Trigonal CrGeSeTe from first principles

This crystal was derived from SnGeSeTe (R3m; itself made from GeTe by substitution) by replacing Sn by Cr.

The geometry is from PBEsol (VASP, 500 eV cutoff) under symmetry constraints. Values from the machine-learned potential MACE-MPA-0 follow a separate relaxation.

Computing times, on virtual CPUs of a shared server
Method | k-points | One run
PBEsol (VASP) | 10×10×10 | 3.5 min on 1 CPU
MACE-MPA-0 | n/a | under 1 s on 1 CPU
One run is the wall time to compute the 4-atom cell from scratch, at fixed geometry with those k-points, plus any analysis of its bands, orbitals and charges, which differs between methods.

A machine-learned potential finds that this structure, once disturbed, distorts and gains at least 5 meV per atom. The density of states is a broadened average over interpolated bands, and can be 20% or more from the value at the Fermi level itself. The Fermi velocity is from interpolated bands, which at times puts it 10 to 20% too low. Bulk CrGeSeTe was computed with parallel spins. At its relaxed geometry under PBEsol, the lower of two antiparallel starts ends about 80 meV per magnetic atom higher, and no other order was tried.

The crystal is trigonal (R3m). Its primitive cell in POSCAR format:
CrGeSeTe
1.0
1.9711 -3.414 0
3.9421 0 0
-1.9711 1.138 6.4271
Ge Se Cr Te
1 1 1 1
Direct
0.5048 0.5048 0.5145
0.2576 0.2576 0.7728
0.9933 0.9933 0.9798
0.7443 0.7443 0.2329

Formation energy (eV/atom): PBEsol gives −0.067, MACE-MPA-0 gives −0.109
Spin moment per atom (μB): PBEsol gives 1.00
Volume per atom (Å³): PBEsol gives 21.62, MACE-MPA-0 gives 23.50
Bulk modulus (GPa): MACE-MPA-0 gives 47
Density of states at E_F (states/eV per atom): PBEsol gives 0.34
Mean Fermi velocity (10⁵ m/s): PBEsol gives 6.7

It has no band gap in PBEsol, and the states at the Fermi level are mainly Cr d.

At 0 K, MACE-MPA-0 finds no imaginary vibration in a supercell of 16 atoms.